Relaxed structures: ScInAlN3

Films of ScInAlN3 with (11-20) faces were cut to different thicknesses. Each has the bulk's composition, and bare surfaces. The in-plane lattice was held at the bulk's, and all atoms relaxed.

The (11-20) surface of ScInAlN3 (P3m1), 7.8 Å film, relaxed in PBEsol (VASP):
30
Lattice="7.6115 0 0 0 5.4074 0 0 0 19.244" pbc="T T F"
In 5.195 0.839 6.352
N 3.83 2.568 6.384
Sc 2.266 4.721 6.516
N 1.114 1.007 6.66
N 6.613 4.435 6.673
Al 0.029 2.647 6.905
In 5.047 3.564 7.91
N 3.652 5.367 7.928
Sc 2.569 1.873 7.963
N 1.217 3.649 8.047
Al 0.006 0.03 8.098
N 6.506 1.736 8.121
In 5.075 0.846 9.622
N 1.182 0.931 9.622
Al 0.003 2.675 9.622
N 3.772 2.726 9.622
N 6.562 4.491 9.622
Sc 2.46 4.571 9.622
Al 0.006 0.03 11.146
N 6.506 1.736 11.123
N 1.217 3.649 11.197
Sc 2.569 1.873 11.28
In 5.047 3.564 11.334
N 3.652 5.367 11.316
Al 0.029 2.647 12.339
N 1.114 1.007 12.584
N 6.613 4.435 12.571
Sc 2.266 4.721 12.728
In 5.195 0.839 12.892
N 3.83 2.568 12.86
